Relaxed structures: TaNb2C3

One point defect at a time was put into TaNb2C3: C vacancy (site 2 of 4); C vacancy (site 3 of 4); Nb vacancy (site 3 of 3). The perfect cell has 24 atoms. Its lattice was held, and the atoms relaxed.

A neutral C vacancy (site 2 of 4) in TaNb2C3 (P2/m), 24-atom cell, relaxed in r2SCAN:
23
Lattice="0 6.3239 0 5.4869 3.162 0.0001 -0.0001 -3.162 -7.7495" pbc="T T T"
Nb 2.762 -0.041 -7.724
Nb 2.762 3.203 -7.724
Nb 5.429 4.743 -7.7
C 3.64 1.581 -6.451
C 3.636 4.743 -6.493
C 0.928 0.004 -6.448
C 0.928 3.158 -6.448
Ta 1.845 1.581 -5.15
Nb 4.574 3.136 -5.175
Ta 1.804 4.743 -5.177
Nb 4.574 6.35 -5.175
C 2.742 3.164 -3.869
C 0.006 4.743 -3.877
C 2.742 6.322 -3.869
C 0.01 1.581 -3.835
Nb 0.895 0.039 -2.597
Nb 0.895 3.123 -2.597
Ta 3.72 4.743 -2.634
Ta 3.669 1.581 -2.544
C 1.841 1.581 -1.297
C 4.56 3.164 -1.308
C 4.56 6.322 -1.308
Nb 5.479 4.743 -0.044

A neutral C vacancy (site 2 of 4) in TaNb2C3 (P2/m), 24-atom cell, relaxed in PBEsol:
23
Lattice="0 6.2843 0 5.4509 3.1421 -0.0002 0.0003 -3.1421 -7.6996" pbc="T T T"
Nb 2.745 -0.041 -7.675
Nb 2.745 3.183 -7.675
Nb 5.392 4.713 -7.654
C 3.615 4.713 -6.45
C 0.92 0.004 -6.412
C 3.62 1.571 -6.414
C 0.92 3.138 -6.412
Ta 1.83 1.571 -5.124
Nb 4.544 3.12 -5.141
Ta 1.797 4.713 -5.138
Nb 4.544 6.306 -5.141
C 0.009 1.571 -3.813
C 2.723 3.144 -3.842
C 0.006 4.713 -3.85
C 2.723 6.282 -3.842
Nb 0.889 0.04 -2.582
Nb 0.889 3.102 -2.582
Ta 3.694 4.713 -2.612
Ta 3.643 1.571 -2.533
C 1.826 1.571 -1.287
C 4.533 3.144 -1.295
C 4.533 6.282 -1.295
Nb 5.445 4.713 -0.037

A neutral C vacancy (site 3 of 4) in TaNb2C3 (P2/m), 24-atom cell, relaxed in r2SCAN:
{"group": "C2/m", "cell": {"a": 10.974, "b": 6.324, "c": 9.495, "beta": 125.3}, "sites": [["C", "2d", 0, 0.5, 0.5], ["C", "4f", 0.25, 0.25, 0.5], ["C", "4i", 0.1687, 0.5, 0.1683], ["C", "4i", 0.1718, 0, 0.1744], ["C", "8j", 0.0839, 0.2494, 0.8317], ["Nb", "4g", 0, 0.2544, 0], ["Nb", "4i", 0.0831, 0, 0.3279], ["Nb", "4i", 0.0872, 0.5, 0.3382], ["Nb", "4i", 0.2459, 0.5, 0.9975], ["Ta", "8j", 0.1701, 0.2563, 0.6693]]}

A neutral C vacancy (site 3 of 4) in TaNb2C3 (P2/m), 24-atom cell, relaxed in PBEsol:
{"group": "C2/m", "cell": {"a": 10.902, "b": 6.284, "c": 9.433, "beta": 125.29}, "sites": [["C", "2c", 0, 0, 0.5], ["C", "4f", 0.25, 0.25, 0.5], ["C", "4i", 0.0003, 0.5, 0.832], ["C", "4i", 0.0023, 0, 0.1735], ["C", "8j", 0.248, 0.2506, 0.8317], ["Nb", "4g", 0, 0.2538, 0], ["Nb", "4i", 0.2444, 0, 0.3283], ["Nb", "4i", 0.2486, 0.5, 0.0015], ["Nb", "4i", 0.249, 0, 0.6626], ["Ta", "8j", 0.0007, 0.2439, 0.3307]]}

A neutral Nb vacancy (site 3 of 3) in TaNb2C3 (P2/m), 24-atom cell, relaxed in r2SCAN:
{"group": "C2/m", "cell": {"a": 10.974, "b": 6.324, "c": 9.495, "beta": 125.3}, "sites": [["C", "4h", 0, 0.2516, 0.5], ["C", "4i", 0.0824, 0.5, 0.8332], ["C", "4i", 0.0833, 0, 0.829], ["C", "4i", 0.2499, 0, 0.4989], ["C", "8j", 0.1697, 0.2555, 0.1709], ["Nb", "2b", 0, 0.5, 0], ["Nb", "4e", 0.25, 0.25, 0], ["Nb", "4i", 0.1635, 0, 0.6578], ["Nb", "4i", 0.1708, 0.5, 0.669], ["Ta", "8j", 0.0797, 0.2454, 0.3237]]}

A neutral Nb vacancy (site 3 of 3) in TaNb2C3 (P2/m), 24-atom cell, relaxed in PBEsol:
{"group": "C2/m", "cell": {"a": 10.902, "b": 6.284, "c": 9.433, "beta": 125.29}, "sites": [["C", "4h", 0, 0.2489, 0.5], ["C", "4i", 0.2469, 0.5, 0.8304], ["C", "4i", 0.2492, 0, 0.4993], ["C", "4i", 0.2493, 0.5, 0.1665], ["C", "8j", 0.0007, 0.254, 0.1695], ["Nb", "2b", 0, 0.5, 0], ["Nb", "4e", 0.25, 0.25, 0], ["Nb", "4i", 0.0014, 0, 0.3312], ["Nb", "4i", 0.0045, 0.5, 0.3407], ["Ta", "8j", 0.2451, 0.2461, 0.3254]]}
